Relaxed structures: LuLaTe6

The amount of Se in a sheet of strained LuLaTe6 was varied, by putting it in place of one Te atom (next to 1 La and 4 Lu) in cells of 32, 16 and 8 atoms. In each cell the atoms relaxed at a fixed lattice.

A sheet of LuLaTe6, under +2.4% of biaxial strain in its plane, relaxed in PBEsol (VASP):
8
Lattice="4.41 0 0 0 4.41 0 0 0 22.1993" pbc="T T F"
Te 2.205 0 6.602
Te 0 2.205 6.602
Lu 0 0 8.985
Te 2.205 2.205 9.814
Te 0 0 12.088
La 2.205 2.205 13.067
Te 2.205 0 15.599
Te 0 2.205 15.599

A sheet of LuLaTe6, under +2.4% of biaxial strain in its plane, relaxed in rSCAN (GPAW):
8
Lattice="4.41 0 0 0 4.41 0 0 0 22.1993" pbc="T T F"
Te 2.205 0 6.476
Te 0 2.205 6.476
Lu 0 0 8.947
Te 2.205 2.205 9.791
Te 0 0 12.095
La 2.205 2.205 13.108
Te 2.205 0 15.731
Te 0 2.205 15.731

Se substituting for Te (next to 1 La and 4 Lu) in a sheet of LuLaTe6, under +2.4% of biaxial strain in its plane, 4.17% Se, relaxed in PBEsol (VASP):
32
Lattice="8.82 0 0 0 8.82 0 0 0 22.1993" pbc="T T F"
Te 2.205 0.006 6.608
Te 6.615 0.003 6.649
Te 0.006 2.205 6.608
Te 4.404 2.205 6.608
Te 2.205 4.404 6.608
Te 6.615 4.407 6.649
Te 0.003 6.615 6.649
Te 4.407 6.615 6.649
Lu 0.056 0.056 9.025
Lu 4.354 0.056 9.025
Lu 0.056 4.354 9.025
Lu 4.354 4.354 9.025
Se 2.205 2.205 9.799
Te 6.615 2.205 9.823
Te 2.205 6.615 9.823
Te 6.615 6.615 9.807
Te 4.417 4.417 12.089
Te 8.813 4.417 12.089
Te 4.417 8.813 12.089
Te 8.813 8.813 12.089
La 2.205 2.205 12.921
La 6.615 2.205 13.059
La 2.205 6.615 13.059
La 6.615 6.615 13.055
Te 2.205 0.015 15.555
Te 6.615 0.002 15.595
Te 0.015 2.205 15.555
Te 4.395 2.205 15.555
Te 2.205 4.395 15.555
Te 6.615 4.408 15.595
Te 0.002 6.615 15.595
Te 4.408 6.615 15.595

Se substituting for Te (next to 1 La and 4 Lu) in a sheet of LuLaTe6, under +2.4% of biaxial strain in its plane, 8.33% Se, relaxed in PBEsol (VASP):
16
Lattice="-4.41 4.41 0 -4.41 -4.41 0 0 0 22.1993" pbc="T T F"
Te -4.512 2.209 6.607
Te -6.731 0.018 6.687
Te -2.321 -0.011 6.687
Te -4.502 -2.201 6.751
Lu -0.209 -0.184 9.07
Lu -4.619 0.191 9.07
Se -6.462 2.209 9.847
Te -2.262 2.209 9.832
Te -8.749 0.028 12.092
Te -4.339 -0.021 12.092
La -6.525 2.209 12.941
La -6.559 -2.201 13.058
Te -4.332 -2.201 15.541
Te -6.547 0.013 15.545
Te -2.137 -0.006 15.545
Te -4.351 2.209 15.553

Se substituting for Te (next to 1 La and 4 Lu) in a sheet of LuLaTe6, under +2.4% of biaxial strain in its plane, 16.7% Se, relaxed in PBEsol (VASP):
8
Lattice="4.41 0 0 0 4.41 0 0 0 22.1993" pbc="T T F"
Te 2.205 0 6.732
Te 0 2.205 6.732
Lu 0 0 9.114
Se 2.205 2.205 9.836
Te 0 0 12.084
La 2.205 2.205 12.895
Te 2.205 0 15.481
Te 0 2.205 15.481

Se substituting for Te (next to 1 La and 4 Lu) in a sheet of LuLaTe6, under +2.4% of biaxial strain in its plane, 16.7% Se, relaxed in rSCAN (GPAW):
8
Lattice="4.41 0 0 0 4.41 0 0 0 22.1993" pbc="T T F"
Te 2.205 0 6.621
Te 0 2.205 6.621
Lu 0 0 9.076
Se 2.205 2.205 9.818
Te 0 0 12.071
La 2.205 2.205 12.937
Te 2.205 0 15.606
Te 0 2.205 15.606
